Relaxed structures: NaHCN2

In NaHCN2, one C atom in 8 was replaced by Ga or Ge. All runs used one cell of 40 atoms, in which the atoms and the lattice relaxed.

NaHCN2 (Pbcm), relaxed in HSE06 (our DFT code):
{"group": "Pbcm", "cell": {"a": 3.541, "b": 10.379, "c": 6.544}, "sites": [["C", "4d", 0.1993, 0.0477, 0.25], ["H", "4d", 0.1577, 0.0886, 0.75], ["N", "4d", 0.1253, 0.5721, 0.75], ["N", "4d", 0.291, 0.1575, 0.25], ["Na", "4c", 0.2479, 0.75, 0]]}

NaHCN2 (Pbcm), relaxed in r2SCAN (our DFT code):
{"group": "Pbcm", "cell": {"a": 3.461, "b": 10.394, "c": 6.423}, "sites": [["C", "4d", 0.196, 0.0494, 0.25], ["H", "4d", 0.1713, 0.0868, 0.75], ["N", "4d", 0.1187, 0.5701, 0.75], ["N", "4d", 0.2941, 0.1593, 0.25], ["Na", "4c", 0.2332, 0.75, 0]]}

NaHCN2 (Pbcm), relaxed in LDA (CP2K):
{"group": "Pbcm", "cell": {"a": 3.303, "b": 10.314, "c": 6.246}, "sites": [["C", "4d", 0.1921, 0.0483, 0.25], ["H", "4d", 0.1917, 0.0921, 0.75], ["N", "4d", 0.1154, 0.572, 0.75], ["N", "4d", 0.2898, 0.16, 0.25], ["Na", "4c", 0.2348, 0.75, 0]]}

Ga substituting for C in NaHCN2 (Pbcm), 1 in 8, spin-polarized, relaxed in HSE06 (our DFT code):
40
Lattice="-7.2175 0.0588 0 3.6087 -0.0294 6.4669 -0.0908 10.7367 0" pbc="T T T"
Na -2.598 7.968 0.035
N -4.032 0.789 1.339
H -4.165 6.323 1.539
C -4.362 10.277 1.482
H -3.069 1.004 1.588
H 0.539 0.974 1.645
N -6.221 3.785 1.636
N -2.612 3.755 1.597
C -2.917 4.903 1.595
C 0.692 4.873 1.638
N -3.165 6.148 1.599
N 0.443 6.119 1.635
N -4.655 9.136 1.581
H -0.556 6.294 1.694
N -1.046 9.106 1.652
C -0.753 10.247 1.751
N -0.423 0.76 1.895
Na 1.01 7.939 3.198
Na -2.77 8.121 3.241
Na -1.044 2.808 3.254
Na -4.5 2.893 3.27
C -2.989 0.483 4.85
Ga 0.537 0.474 4.85
N -2.654 1.623 4.85
N 0.901 2.2 4.85
H 0.241 4.409 4.85
H -2.906 4.558 4.85
N -3.919 4.661 4.85
N -0.74 4.678 4.85
C -4.256 5.885 4.85
C -0.942 5.933 4.85
N 2.585 6.95 4.85
N -1.253 7.072 4.85
H -0.471 9.131 4.85
N 0.484 9.487 4.85
H -4.35 9.783 4.85
N -3.349 9.98 4.85
Na -1.044 2.808 6.447
Na 2.718 2.834 6.431
Na -2.77 8.121 6.459

Ga substituting for C in NaHCN2 (Pbcm), 1 in 8, spin-polarized, relaxed in PBEsol (our DFT code):
40
Lattice="-6.9951 0.0318 0 3.4976 -0.0159 6.4066 -0.0478 10.7046 0" pbc="T T T"
Na -4.49 2.794 0.016
Na -2.543 7.917 0.022
N -3.909 0.769 1.423
N -4.464 9.052 1.541
C -4.174 10.214 1.499
H -2.921 1.002 1.602
H 0.576 0.986 1.602
N -6.051 3.714 1.632
N -2.553 3.698 1.572
C 0.645 4.844 1.619
C -2.853 4.86 1.584
N -3.083 6.113 1.601
N 0.415 6.097 1.602
H -4.091 6.322 1.568
H -0.594 6.306 1.635
N -0.966 9.037 1.662
C -0.676 10.198 1.704
N -0.412 0.753 1.78
Na -4.334 2.849 3.249
Na -0.993 2.778 3.187
Na 0.954 7.901 3.182
Na -2.671 8.072 3.225
C -2.905 0.453 4.805
Ga 0.545 0.599 4.805
N -2.52 1.593 4.805
N 0.882 2.307 4.805
H 0.2 4.21 4.805
H -2.683 4.518 4.805
N -3.715 4.636 4.805
N -0.734 4.663 4.805
C -4.06 5.857 4.805
C -0.812 5.93 4.805
N 2.543 6.962 4.805
N -1.035 7.107 4.805
H -0.423 9.194 4.805
N 0.544 9.563 4.805
H -4.277 9.727 4.805
N -3.258 9.923 4.805
Na 2.661 2.818 6.361
Na -2.671 8.072 6.385

Ga substituting for C in NaHCN2 (Pbcm), 1 in 8, spin-polarized, relaxed in r2SCAN (our DFT code):
40
Lattice="-7.0131 0.0365 0 3.5066 -0.0183 6.3481 -0.055 10.761 0" pbc="T T T"
Na -4.431 2.839 0
Na -2.623 7.963 0.022
N -3.926 0.767 1.444
H 0.564 0.944 1.548
C -4.22 10.273 1.523
H -2.942 0.962 1.626
N -2.522 3.735 1.562
N -6.029 3.754 1.612
C -2.838 4.885 1.573
C 0.668 4.867 1.601
N -3.09 6.131 1.587
N 0.416 6.112 1.587
H -4.095 6.305 1.574
H -0.588 6.286 1.6
N -4.522 9.124 1.568
N -1.016 9.105 1.607
N -0.42 0.748 1.73
C -0.713 10.255 1.651
Na -4.299 2.84 3.2
Na -0.924 2.821 3.174
Na 0.884 7.945 3.152
Na -2.716 8.119 3.179
C -2.86 0.49 4.761
Ga 0.557 0.526 4.761
N -2.496 1.628 4.761
N 0.95 2.227 4.761
H 0.342 4.419 4.761
H -2.777 4.569 4.761
N -3.791 4.68 4.761
N -0.638 4.698 4.761
C -4.123 5.904 4.761
C -0.838 5.952 4.761
N 2.508 6.997 4.761
N -1.151 7.098 4.761
H -0.554 9.292 4.761
N 0.431 9.563 4.761
H -4.204 9.823 4.761
N -3.201 10.014 4.761
Na 2.714 2.803 6.322
Na -2.716 8.119 6.343
